Relaxed structures: TaW

In TaW, every Ta atom was replaced by V or Nb. Each began in the structure of TaW, and the atoms and the lattice relaxed within its symmetry.

TaW (Cmme), relaxed in r2SCAN (VASP):
{"group": "Cmme", "cell": {"a": 3.226, "b": 4.62, "c": 9.071}, "sites": [["Ta", "4g", 0, 0.25, 0.869], ["W", "4g", 0, 0.25, 0.3807]]}

TaW (Cmme), relaxed in PBEsol (VASP):
{"group": "Cmme", "cell": {"a": 3.198, "b": 4.586, "c": 9.036}, "sites": [["Ta", "4g", 0, 0.25, 0.8691], ["W", "4g", 0, 0.25, 0.3804]]}

TaW (Cmme), relaxed in LDA (GPAW):
{"group": "Cmme", "cell": {"a": 3.17, "b": 4.545, "c": 8.967}, "sites": [["Ta", "4g", 0, 0.25, 0.8691], ["W", "4g", 0, 0.25, 0.3805]]}

TaW (Cmme), relaxed in OFR2 (VASP):
{"group": "Cmme", "cell": {"a": 3.206, "b": 4.596, "c": 9.038}, "sites": [["Ta", "4g", 0, 0.25, 0.869], ["W", "4g", 0, 0.25, 0.3806]]}

VW (Cmme), relaxed in r2SCAN (VASP):
{"group": "Cmme", "cell": {"a": 3.111, "b": 4.428, "c": 8.524}, "sites": [["V", "4g", 0, 0.25, 0.8841], ["W", "4g", 0, 0.25, 0.3677]]}

VW (Cmme), relaxed in PBEsol (VASP):
{"group": "Cmme", "cell": {"a": 3.086, "b": 4.401, "c": 8.478}, "sites": [["V", "4g", 0, 0.25, 0.8841], ["W", "4g", 0, 0.25, 0.3672]]}

VW (Cmme), relaxed in LDA (GPAW):
{"group": "Cmme", "cell": {"a": 3.056, "b": 4.367, "c": 8.404}, "sites": [["V", "4g", 0, 0.25, 0.8844], ["W", "4g", 0, 0.25, 0.367]]}

VW (Cmme), relaxed in OFR2 (VASP):
{"group": "Cmme", "cell": {"a": 3.095, "b": 4.408, "c": 8.491}, "sites": [["V", "4g", 0, 0.25, 0.8838], ["W", "4g", 0, 0.25, 0.3675]]}

NbW (Cmme), relaxed in r2SCAN (VASP):
{"group": "Cmme", "cell": {"a": 3.218, "b": 4.561, "c": 9.178}, "sites": [["Nb", "4g", 0, 0.25, 0.868], ["W", "4g", 0, 0.25, 0.3814]]}

NbW (Cmme), relaxed in LDA (GPAW):
{"group": "Cmme", "cell": {"a": 3.173, "b": 4.492, "c": 9.026}, "sites": [["Nb", "4g", 0, 0.25, 0.8689], ["W", "4g", 0, 0.25, 0.3807]]}

NbW (Cmme), relaxed in OFR2 (VASP):
{"group": "Cmme", "cell": {"a": 3.205, "b": 4.536, "c": 9.127}, "sites": [["Nb", "4g", 0, 0.25, 0.8684], ["W", "4g", 0, 0.25, 0.3811]]}

VW (Cmme), held on the lattice of TaW, relaxed in r2SCAN (VASP):
{"group": "Cmme", "cell": {"a": 3.226, "b": 4.62, "c": 9.071}, "sites": [["V", "4g", 0, 0.25, 0.8794], ["W", "4g", 0, 0.25, 0.3718]]}

VW (Cmme), held on the lattice of TaW, relaxed in PBEsol (VASP):
{"group": "Cmme", "cell": {"a": 3.198, "b": 4.586, "c": 9.036}, "sites": [["V", "4g", 0, 0.25, 0.8794], ["W", "4g", 0, 0.25, 0.3714]]}

VW (Cmme), held on the lattice of TaW, relaxed in LDA (GPAW):
{"group": "Cmme", "cell": {"a": 3.17, "b": 4.545, "c": 8.967}, "sites": [["V", "4g", 0, 0.25, 0.88], ["W", "4g", 0, 0.25, 0.3712]]}

VW (Cmme), held on the lattice of TaW, relaxed in OFR2 (VASP):
{"group": "Cmme", "cell": {"a": 3.206, "b": 4.596, "c": 9.038}, "sites": [["V", "4g", 0, 0.25, 0.8792], ["W", "4g", 0, 0.25, 0.3715]]}
